Relaxed structures: Ba3FeSn2O9

In Ba3FeSn2O9, one Ba atom in 9 (site 2 of 2) was replaced by Ca, Sr or Y. All runs used one cell of 45 atoms, in which the atoms and the lattice relaxed.

Ca substituting for Ba (site 2 of 2) in Ba3FeSn2O9 (P-3m1), 1 in 9, spin-polarized, relaxed in r2SCAN:
{"group": "R3", "cell": {"a": 9.929, "c": 21.131}, "sites": [["Ba", "3a", 0, 0, 0.1127], ["Ba", "3a", 0, 0, 0.4464], ["Ba", "9b", 0.0003, 0.3336, 0.2204], ["Ba", "9b", 0.0014, 0.6668, 0.3339], ["Ca", "3a", 0, 0, 0.7872], ["Fe", "9b", 0.0023, 0.6668, 0.4995], ["O", "9b", 0.0001, 0.5048, 0.7797], ["O", "9b", 0.0002, 0.835, 0.8831], ["O", "9b", 0.0014, 0.1673, 0.3336], ["O", "9b", 0.0022, 0.8291, 0.5535], ["O", "9b", 0.0058, 0.5072, 0.4466], ["O", "9b", 0.1626, 0.6691, 0.8865], ["O", "9b", 0.1648, 0.8255, 0.4467], ["O", "9b", 0.1654, 0.0005, 0.6677], ["O", "9b", 0.1667, 0.4991, 0.6663], ["Sn", "3a", 0, 0, 0.2764], ["Sn", "3a", 0, 0, 0.6107], ["Sn", "3a", 0, 0, 0.943], ["Sn", "9b", 0.0018, 0.335, 0.3903]]}

Ca substituting for Ba (site 2 of 2) in Ba3FeSn2O9 (P-3m1), 1 in 9, spin-polarized, relaxed in PBEsol:
{"group": "R3", "cell": {"a": 9.888, "c": 21.05}, "sites": [["Ba", "3a", 0, 0, 0.1128], ["Ba", "3a", 0, 0, 0.4462], ["Ba", "9b", 0.0003, 0.3335, 0.5537], ["Ba", "9b", 0.0017, 0.6669, 0.3341], ["Ca", "3a", 0, 0, 0.7887], ["Fe", "9b", 0.0018, 0.6668, 0.4995], ["O", "9b", 0.0001, 0.8342, 0.8826], ["O", "9b", 0.0001, 0.5059, 0.7802], ["O", "9b", 0.0011, 0.1671, 0.3336], ["O", "9b", 0.0024, 0.828, 0.5529], ["O", "9b", 0.0053, 0.508, 0.447], ["O", "9b", 0.1614, 0.6691, 0.8861], ["O", "9b", 0.1636, 0.8249, 0.447], ["O", "9b", 0.166, 0.0005, 0.6671], ["O", "9b", 0.1666, 0.4993, 0.6665], ["Sn", "3a", 0, 0, 0.276], ["Sn", "3a", 0, 0, 0.6101], ["Sn", "3a", 0, 0, 0.9429], ["Sn", "9b", 0.0018, 0.335, 0.3907]]}

Sr substituting for Ba (site 2 of 2) in Ba3FeSn2O9 (P-3m1), 1 in 9, spin-polarized, relaxed in r2SCAN:
{"group": "R3", "cell": {"a": 9.945, "c": 21.141}, "sites": [["Ba", "3a", 0, 0, 0.1126], ["Ba", "3a", 0, 0, 0.4464], ["Ba", "9b", 0.0001, 0.3332, 0.5537], ["Ba", "9b", 0.0001, 0.6672, 0.6669], ["Fe", "9b", 0, 0.6685, 0.8331], ["O", "9b", 0.0002, 0.8317, 0.8848], ["O", "9b", 0.0012, 0.829, 0.5538], ["O", "9b", 0.0012, 0.1673, 0.3334], ["O", "9b", 0.0037, 0.506, 0.4466], ["O", "9b", 0.1619, 0.8285, 0.1131], ["O", "9b", 0.1625, 0.6681, 0.8865], ["O", "9b", 0.1636, 0.8267, 0.4468], ["O", "9b", 0.1646, 0.0005, 0.6685], ["O", "9b", 0.1667, 0.4993, 0.6663], ["Sn", "3a", 0, 0, 0.2763], ["Sn", "3a", 0, 0, 0.6104], ["Sn", "3a", 0, 0, 0.9427], ["Sn", "9b", 0.0007, 0.3339, 0.3903], ["Sr", "3a", 0, 0, 0.78]]}

Sr substituting for Ba (site 2 of 2) in Ba3FeSn2O9 (P-3m1), 1 in 9, spin-polarized, relaxed in PBEsol:
{"group": "R3", "cell": {"a": 9.903, "c": 21.046}, "sites": [["Ba", "3a", 0, 0, 0.113], ["Ba", "3a", 0, 0, 0.7793], ["Ba", "9b", 0, 0.6673, 0.3336], ["Ba", "9b", 0.0003, 0.3334, 0.2204], ["Fe", "9b", 0.0001, 0.6683, 0.4999], ["O", "9b", 0.0002, 0.8305, 0.5511], ["O", "9b", 0.0012, 0.8279, 0.22], ["O", "9b", 0.0012, 0.1673, 0], ["O", "9b", 0.0033, 0.5068, 0.1137], ["O", "9b", 0.1606, 0.8272, 0.7803], ["O", "9b", 0.1613, 0.6681, 0.5527], ["O", "9b", 0.1624, 0.826, 0.1139], ["O", "9b", 0.1645, 0.0005, 0.3352], ["O", "9b", 0.1667, 0.4993, 0.3329], ["Sn", "3a", 0, 0, 0.2765], ["Sn", "3a", 0, 0, 0.6089], ["Sn", "3a", 0, 0, 0.9425], ["Sn", "9b", 0.0005, 0.3337, 0.0574], ["Sr", "3a", 0, 0, 0.4465]]}

Y substituting for Ba (site 2 of 2) in Ba3FeSn2O9 (P-3m1), 1 in 9, spin-polarized, relaxed in r2SCAN (doubtful: the result may have an error that comes from the set-up or the analysis):
45
Lattice="-5.8786 0.1097 -7.1335 2.7643 4.9632 -7.0687 2.8771 -4.9391 -7.006" pbc="T T T"
Fe -0.161 0.076 -17.635
O -0.065 1.769 -16.583
O 1.36 -0.753 -16.537
O -1.544 -0.709 -16.5
O -1.651 2.577 -14.178
O 1.265 -2.361 -14.147
Ba -0.183 0.1 -14.112
O 2.743 0.063 -14.066
O 1.244 2.576 -14.083
Ba 5.611 0.056 -14.01
O -1.708 -2.253 -13.928
Sn -3.116 1.732 -12.992
Sn -0.124 -3.197 -12.931
Sn 2.75 1.752 -12.897
O -1.864 0.659 -11.814
O -3.093 3.447 -11.837
Ba -0.182 3.391 -11.777
O -1.647 -3.87 -11.736
Ba 2.788 -1.607 -11.705
O -0.249 -1.487 -11.699
O 1.192 0.864 -11.735
O 4.259 1.094 -11.7
Y -2.666 -1.697 -11.456
Fe -0.041 0.039 -10.558
O -4.169 -0.854 -9.775
Ba -3.019 1.708 -9.554
O -1.44 -0.802 -9.541
O 1.408 -0.842 -9.491
O -0.131 1.608 -9.51
O 1.448 4.176 -9.459
O 2.929 -3.418 -9.373
Ba 0 -3.275 -9.409
Ba 2.82 1.693 -9.445
Sn -2.957 -1.577 -8.27
Sn -0.114 3.358 -8.297
Sn 2.836 -1.628 -8.21
O -3.064 0.124 -7.174
O 2.7 0.087 -7.155
O 1.341 -2.42 -7.103
Ba -0.081 0.047 -7.064
O 1.303 2.524 -7.076
O -0.142 -1.482 -4.679
O -1.606 0.919 -4.719
O 1.172 0.862 -4.696
Fe -0.026 0.019 -3.568

Y substituting for Ba (site 2 of 2) in Ba3FeSn2O9 (P-3m1), 1 in 9, spin-polarized, relaxed in PBEsol (doubtful: the result may have an error that comes from the set-up or the analysis):
45
Lattice="-5.8692 0.1255 -7.1175 2.7436 4.9384 -7.0508 2.876 -4.9168 -6.9819" pbc="T T T"
Fe -0.14 0.066 -17.563
O -1.506 -0.687 -16.472
O 1.355 -0.743 -16.503
O -0.074 1.719 -16.542
O 1.236 -2.331 -14.12
O -1.669 2.593 -14.131
Ba -0.189 0.107 -14.046
O 2.724 0.063 -14.019
O 1.201 2.568 -14.036
Ba 5.573 0.062 -13.947
O -1.762 -2.215 -13.819
Sn -3.124 1.732 -12.958
Sn -0.128 -3.177 -12.888
Sn 2.728 1.758 -12.86
O -1.879 0.648 -11.784
O -3.099 3.479 -11.783
O -1.65 -3.888 -11.672
Ba 2.781 -1.601 -11.678
O -0.265 -1.49 -11.662
O 1.184 0.868 -11.708
O 4.274 1.161 -11.679
Ba -0.183 3.379 -11.74
Y -2.646 -1.711 -11.418
Fe -0.02 0.033 -10.514
O -4.15 -0.867 -9.789
O -1.432 -0.818 -9.504
O 1.426 -0.838 -9.506
O -0.128 1.603 -9.472
Ba -3.004 1.684 -9.548
Ba 0.003 -3.258 -9.382
Ba 2.811 1.697 -9.435
O 1.448 4.163 -9.424
O 2.956 -3.407 -9.328
Sn -2.953 -1.562 -8.254
Sn -0.117 3.343 -8.277
Sn 2.836 -1.627 -8.189
O 2.675 0.119 -7.199
O -3.097 0.156 -7.182
O 1.282 -2.378 -7.138
Ba -0.088 0.055 -7.046
O 1.29 2.529 -7.027
O -0.184 -1.444 -4.674
O -1.608 0.923 -4.697
O 1.151 0.88 -4.688
Fe -0.025 0.023 -3.556
